Relaxed structures: MgLa2Y

Biaxial strain was applied to MgLa2Y in the (001) plane. Positive strain is tensile. The atoms and the rest of the lattice relaxed, so that the only stress is the imposed one.

MgLa2Y (P4mm), relaxed in SOGGA (VASP):
{"group": "P4mm", "cell": {"a": 3.65, "c": 9.13}, "sites": [["La", "1a", 0, 0, 0.0081], ["La", "1b", 0.5, 0.5, 0.2782], ["Mg", "1b", 0.5, 0.5, 0.7644], ["Y", "1a", 0, 0, 0.5453]]}

MgLa2Y (P4mm), relaxed in LDA (GPAW):
{"group": "P4mm", "cell": {"a": 3.608, "c": 9.019}, "sites": [["La", "1a", 0, 0, 0.009], ["La", "1b", 0.5, 0.5, 0.2789], ["Mg", "1b", 0.5, 0.5, 0.7632], ["Y", "1a", 0, 0, 0.5448]]}

MgLa2Y (P4mm), relaxed in SCAN (VASP):
{"group": "P4mm", "cell": {"a": 3.752, "c": 9.212}, "sites": [["La", "1a", 0, 0, 0.0017], ["La", "1b", 0.5, 0.5, 0.2802], ["Mg", "1b", 0.5, 0.5, 0.7621], ["Y", "1a", 0, 0, 0.5518]]}

MgLa2Y (P4mm), relaxed in HSE06 (our DFT code):
{"group": "P4mm", "cell": {"a": 3.835, "c": 9.133}, "sites": [["La", "1a", 0, 0, 0.9914], ["La", "1b", 0.5, 0.5, 0.2849], ["Mg", "1b", 0.5, 0.5, 0.7597], ["Y", "1a", 0, 0, 0.5599]]}

MgLa2Y (P4mm), -1.6% biaxial strain in the (001) plane, relaxed in r2SCAN (our DFT code):
{"group": "P4mm", "cell": {"a": 3.719, "c": 9.425}, "sites": [["La", "1a", 0, 0, 0.0026], ["La", "1b", 0.5, 0.5, 0.2797], ["Mg", "1b", 0.5, 0.5, 0.7629], ["Y", "1a", 0, 0, 0.5507]]}

MgLa2Y (P4mm), -1.6% biaxial strain in the (001) plane, relaxed in PBEsol (our DFT code):
{"group": "P4mm", "cell": {"a": 3.606, "c": 9.36}, "sites": [["La", "1a", 0, 0, 0.0093], ["La", "1b", 0.5, 0.5, 0.2786], ["Mg", "1b", 0.5, 0.5, 0.7643], ["Y", "1a", 0, 0, 0.5438]]}

MgLa2Y (P4mm), -1.6% biaxial strain in the (001) plane, relaxed in SOGGA (VASP):
{"group": "P4mm", "cell": {"a": 3.591, "c": 9.345}, "sites": [["La", "1a", 0, 0, 0.0099], ["La", "1b", 0.5, 0.5, 0.2779], ["Mg", "1b", 0.5, 0.5, 0.765], ["Y", "1a", 0, 0, 0.5432]]}

MgLa2Y (P4mm), -1.6% biaxial strain in the (001) plane, relaxed in LDA (GPAW):
{"group": "P4mm", "cell": {"a": 3.551, "c": 9.228}, "sites": [["La", "1a", 0, 0, 0.0108], ["La", "1b", 0.5, 0.5, 0.2785], ["Mg", "1b", 0.5, 0.5, 0.7639], ["Y", "1a", 0, 0, 0.5426]]}

MgLa2Y (P4mm), -1.6% biaxial strain in the (001) plane, relaxed in SCAN (VASP):
{"group": "P4mm", "cell": {"a": 3.693, "c": 9.441}, "sites": [["La", "1a", 0, 0, 0.0032], ["La", "1b", 0.5, 0.5, 0.2799], ["Mg", "1b", 0.5, 0.5, 0.7628], ["Y", "1a", 0, 0, 0.55]]}

MgLa2Y (P4mm), -1.6% biaxial strain in the (001) plane, relaxed in HSE06 (our DFT code):
{"group": "P4mm", "cell": {"a": 3.774, "c": 9.315}, "sites": [["La", "1a", 0, 0, 0.9927], ["La", "1b", 0.5, 0.5, 0.2842], ["Mg", "1b", 0.5, 0.5, 0.7606], ["Y", "1a", 0, 0, 0.5585]]}

MgLa2Y (P4mm), -0.8% biaxial strain in the (001) plane, relaxed in r2SCAN (our DFT code):
{"group": "P4mm", "cell": {"a": 3.749, "c": 9.305}, "sites": [["La", "1a", 0, 0, 0.0018], ["La", "1b", 0.5, 0.5, 0.2799], ["Mg", "1b", 0.5, 0.5, 0.7624], ["Y", "1a", 0, 0, 0.5518]]}

MgLa2Y (P4mm), -0.8% biaxial strain in the (001) plane, relaxed in PBEsol (our DFT code):
{"group": "P4mm", "cell": {"a": 3.635, "c": 9.251}, "sites": [["La", "1a", 0, 0, 0.0084], ["La", "1b", 0.5, 0.5, 0.2787], ["Mg", "1b", 0.5, 0.5, 0.764], ["Y", "1a", 0, 0, 0.5449]]}

MgLa2Y (P4mm), -0.8% biaxial strain in the (001) plane, relaxed in SOGGA (VASP):
{"group": "P4mm", "cell": {"a": 3.621, "c": 9.237}, "sites": [["La", "1a", 0, 0, 0.009], ["La", "1b", 0.5, 0.5, 0.278], ["Mg", "1b", 0.5, 0.5, 0.7647], ["Y", "1a", 0, 0, 0.5442]]}

MgLa2Y (P4mm), -0.8% biaxial strain in the (001) plane, relaxed in LDA (GPAW):
{"group": "P4mm", "cell": {"a": 3.58, "c": 9.122}, "sites": [["La", "1a", 0, 0, 0.0099], ["La", "1b", 0.5, 0.5, 0.2787], ["Mg", "1b", 0.5, 0.5, 0.7636], ["Y", "1a", 0, 0, 0.5437]]}

MgLa2Y (P4mm), -0.8% biaxial strain in the (001) plane, relaxed in SCAN (VASP):
{"group": "P4mm", "cell": {"a": 3.723, "c": 9.319}, "sites": [["La", "1a", 0, 0, 0.0023], ["La", "1b", 0.5, 0.5, 0.28], ["Mg", "1b", 0.5, 0.5, 0.7625], ["Y", "1a", 0, 0, 0.5511]]}

MgLa2Y (P4mm), -0.8% biaxial strain in the (001) plane, relaxed in HSE06 (our DFT code):
{"group": "P4mm", "cell": {"a": 3.804, "c": 9.222}, "sites": [["La", "1a", 0, 0, 0.992], ["La", "1b", 0.5, 0.5, 0.2846], ["Mg", "1b", 0.5, 0.5, 0.7601], ["Y", "1a", 0, 0, 0.5593]]}

MgLa2Y (P4mm), +0.8% biaxial strain in the (001) plane, relaxed in r2SCAN (our DFT code):
{"group": "P4mm", "cell": {"a": 3.809, "c": 9.086}, "sites": [["La", "1a", 0, 0, 0.0002], ["La", "1b", 0.5, 0.5, 0.2804], ["Mg", "1b", 0.5, 0.5, 0.7615], ["Y", "1a", 0, 0, 0.5538]]}

MgLa2Y (P4mm), +0.8% biaxial strain in the (001) plane, relaxed in PBEsol (our DFT code):
{"group": "P4mm", "cell": {"a": 3.694, "c": 9.036}, "sites": [["La", "1a", 0, 0, 0.0064], ["La", "1b", 0.5, 0.5, 0.2792], ["Mg", "1b", 0.5, 0.5, 0.7632], ["Y", "1a", 0, 0, 0.547]]}

MgLa2Y (P4mm), +0.8% biaxial strain in the (001) plane, relaxed in SOGGA (VASP):
{"group": "P4mm", "cell": {"a": 3.679, "c": 9.024}, "sites": [["La", "1a", 0, 0, 0.0071], ["La", "1b", 0.5, 0.5, 0.2784], ["Mg", "1b", 0.5, 0.5, 0.764], ["Y", "1a", 0, 0, 0.5464]]}

MgLa2Y (P4mm), +0.8% biaxial strain in the (001) plane, relaxed in LDA (GPAW):
{"group": "P4mm", "cell": {"a": 3.637, "c": 8.917}, "sites": [["La", "1a", 0, 0, 0.008], ["La", "1b", 0.5, 0.5, 0.2792], ["Mg", "1b", 0.5, 0.5, 0.7628], ["Y", "1a", 0, 0, 0.5459]]}

MgLa2Y (P4mm), +0.8% biaxial strain in the (001) plane, relaxed in SCAN (VASP):
{"group": "P4mm", "cell": {"a": 3.783, "c": 9.101}, "sites": [["La", "1a", 0, 0, 0.0008], ["La", "1b", 0.5, 0.5, 0.2803], ["Mg", "1b", 0.5, 0.5, 0.7618], ["Y", "1a", 0, 0, 0.553]]}

MgLa2Y (P4mm), +0.8% biaxial strain in the (001) plane, relaxed in HSE06 (our DFT code):
{"group": "P4mm", "cell": {"a": 3.866, "c": 9.048}, "sites": [["La", "1a", 0, 0, 0.9912], ["La", "1b", 0.5, 0.5, 0.2851], ["Mg", "1b", 0.5, 0.5, 0.7593], ["Y", "1a", 0, 0, 0.5603]]}

MgLa2Y (P4mm), +1.6% biaxial strain in the (001) plane, relaxed in r2SCAN (our DFT code):
{"group": "P4mm", "cell": {"a": 3.839, "c": 8.987}, "sites": [["La", "1a", 0, 0, 0.9995], ["La", "1b", 0.5, 0.5, 0.2806], ["Mg", "1b", 0.5, 0.5, 0.7611], ["Y", "1a", 0, 0, 0.5546]]}

MgLa2Y (P4mm), +1.6% biaxial strain in the (001) plane, relaxed in PBEsol (our DFT code):
{"group": "P4mm", "cell": {"a": 3.723, "c": 8.934}, "sites": [["La", "1a", 0, 0, 0.0055], ["La", "1b", 0.5, 0.5, 0.2794], ["Mg", "1b", 0.5, 0.5, 0.7629], ["Y", "1a", 0, 0, 0.5481]]}

MgLa2Y (P4mm), +1.6% biaxial strain in the (001) plane, relaxed in SOGGA (VASP):
{"group": "P4mm", "cell": {"a": 3.708, "c": 8.923}, "sites": [["La", "1a", 0, 0, 0.0061], ["La", "1b", 0.5, 0.5, 0.2787], ["Mg", "1b", 0.5, 0.5, 0.7636], ["Y", "1a", 0, 0, 0.5475]]}

MgLa2Y (P4mm), +1.6% biaxial strain in the (001) plane, relaxed in LDA (GPAW):
{"group": "P4mm", "cell": {"a": 3.666, "c": 8.817}, "sites": [["La", "1a", 0, 0, 0.007], ["La", "1b", 0.5, 0.5, 0.2794], ["Mg", "1b", 0.5, 0.5, 0.7624], ["Y", "1a", 0, 0, 0.547]]}

MgLa2Y (P4mm), +1.6% biaxial strain in the (001) plane, relaxed in SCAN (VASP):
{"group": "P4mm", "cell": {"a": 3.813, "c": 8.999}, "sites": [["La", "1a", 0, 0, 0], ["La", "1b", 0.5, 0.5, 0.2803], ["Mg", "1b", 0.5, 0.5, 0.7615], ["Y", "1a", 0, 0, 0.5542]]}

MgLa2Y (P4mm), +1.6% biaxial strain in the (001) plane, relaxed in HSE06 (our DFT code):
{"group": "P4mm", "cell": {"a": 3.896, "c": 8.966}, "sites": [["La", "1a", 0, 0, 0.991], ["La", "1b", 0.5, 0.5, 0.2853], ["Mg", "1b", 0.5, 0.5, 0.759], ["Y", "1a", 0, 0, 0.5606]]}

MgLa2Y (P4mm), +1.6% biaxial strain in the (001) plane, other dimensions held, relaxed in r2SCAN (our DFT code):
{"group": "P4mm", "cell": {"a": 3.839, "c": 9.191}, "sites": [["La", "1a", 0, 0, 0.9988], ["La", "1b", 0.5, 0.5, 0.2813], ["Mg", "1b", 0.5, 0.5, 0.7611], ["Y", "1a", 0, 0, 0.5547]]}

MgLa2Y (P4mm), +1.6% biaxial strain in the (001) plane, other dimensions held, relaxed in PBEsol (our DFT code):
{"group": "P4mm", "cell": {"a": 3.723, "c": 9.142}, "sites": [["La", "1a", 0, 0, 0.0056], ["La", "1b", 0.5, 0.5, 0.2798], ["Mg", "1b", 0.5, 0.5, 0.763], ["Y", "1a", 0, 0, 0.5476]]}

MgLa2Y (P4mm), +1.6% biaxial strain in the (001) plane, other dimensions held, relaxed in SOGGA (VASP):
{"group": "P4mm", "cell": {"a": 3.708, "c": 9.129}, "sites": [["La", "1a", 0, 0, 0.0061], ["La", "1b", 0.5, 0.5, 0.2791], ["Mg", "1b", 0.5, 0.5, 0.7637], ["Y", "1a", 0, 0, 0.547]]}

MgLa2Y (P4mm), +1.6% biaxial strain in the (001) plane, other dimensions held, relaxed in LDA (GPAW):
{"group": "P4mm", "cell": {"a": 3.666, "c": 9.019}, "sites": [["La", "1a", 0, 0, 0.0071], ["La", "1b", 0.5, 0.5, 0.2799], ["Mg", "1b", 0.5, 0.5, 0.7625], ["Y", "1a", 0, 0, 0.5464]]}

MgLa2Y (P4mm), +1.6% biaxial strain in the (001) plane, other dimensions held, relaxed in SCAN (VASP):
{"group": "P4mm", "cell": {"a": 3.813, "c": 9.209}, "sites": [["La", "1a", 0, 0, 0.9995], ["La", "1b", 0.5, 0.5, 0.2813], ["Mg", "1b", 0.5, 0.5, 0.7613], ["Y", "1a", 0, 0, 0.5538]]}

MgLa2Y (P4mm), +1.6% biaxial strain in the (001) plane, other dimensions held, relaxed in HSE06 (our DFT code):
{"group": "P4mm", "cell": {"a": 3.896, "c": 9.133}, "sites": [["La", "1a", 0, 0, 0.9899], ["La", "1b", 0.5, 0.5, 0.2861], ["Mg", "1b", 0.5, 0.5, 0.7588], ["Y", "1a", 0, 0, 0.5611]]}
